Relaxed structures: HfZrN2I2

One point defect at a time was put into HfZrN2I2: N vacancy (next to 1 Hf and 3 Zr); Zr vacancy; Cu interstitial. The perfect cell has 24 atoms. Its lattice was held, and the atoms relaxed.

A neutral N vacancy (next to 1 Hf and 3 Zr) in HfZrN2I2 (R3m), 24-atom cell, spin-polarized, relaxed in PBE+D3(BJ) (VASP):
{"group": "R3m", "cell": {"a": 7.38, "c": 31.185}, "sites": [["Hf", "3a", 0, 0, 0.2099], ["Hf", "9b", 0.1674, 0.3348, 0.5395], ["I", "3a", 0, 0, 0.3878], ["I", "3a", 0, 0, 0.6092], ["I", "9b", 0.0012, 0.5006, 0.6112], ["I", "9b", 0.1689, 0.3378, 0.7236], ["N", "3a", 0, 0, 0.8617], ["N", "9b", 0.0046, 0.5023, 0.1386], ["N", "9b", 0.0086, 0.5043, 0.861], ["Zr", "3a", 0, 0, 0.7929], ["Zr", "9b", 0.1687, 0.3373, 0.126]]}

A neutral Zr vacancy in HfZrN2I2 (R3m), 24-atom cell, spin-polarized, relaxed in PBE+D3(BJ) (VASP):
{"group": "R3m", "cell": {"a": 7.38, "c": 31.185}, "sites": [["Hf", "3a", 0, 0, 0.2068], ["Hf", "9b", 0.001, 0.5005, 0.2043], ["I", "3a", 0, 0, 0.3835], ["I", "3a", 0, 0, 0.6123], ["I", "9b", 0.0001, 0.5, 0.3862], ["I", "9b", 0.0001, 0.5, 0.6132], ["N", "3a", 0, 0, 0.139], ["N", "3a", 0, 0, 0.8662], ["N", "9b", 0.0061, 0.5031, 0.8634], ["N", "9b", 0.0282, 0.5141, 0.1395], ["Zr", "9b", 0.1683, 0.3365, 0.1266]]}

A neutral Cu interstitial in HfZrN2I2 (R3m), 24-atom cell, spin-polarized, relaxed in PBE+D3(BJ) (VASP):
{"group": "R3m", "cell": {"a": 7.38, "c": 31.185}, "sites": [["Cu", "3a", 0, 0, 0.9996], ["Hf", "3a", 0, 0, 0.2045], ["Hf", "9b", 0.0026, 0.5013, 0.2067], ["I", "3a", 0, 0, 0.3883], ["I", "3a", 0, 0, 0.6108], ["I", "9b", 0.0028, 0.5014, 0.3874], ["I", "9b", 0.1682, 0.3363, 0.9455], ["N", "3a", 0, 0, 0.1374], ["N", "3a", 0, 0, 0.8635], ["N", "9b", 0.0029, 0.5015, 0.8623], ["N", "9b", 0.1685, 0.337, 0.472], ["Zr", "3a", 0, 0, 0.7949], ["Zr", "9b", 0.1685, 0.337, 0.1263]]}
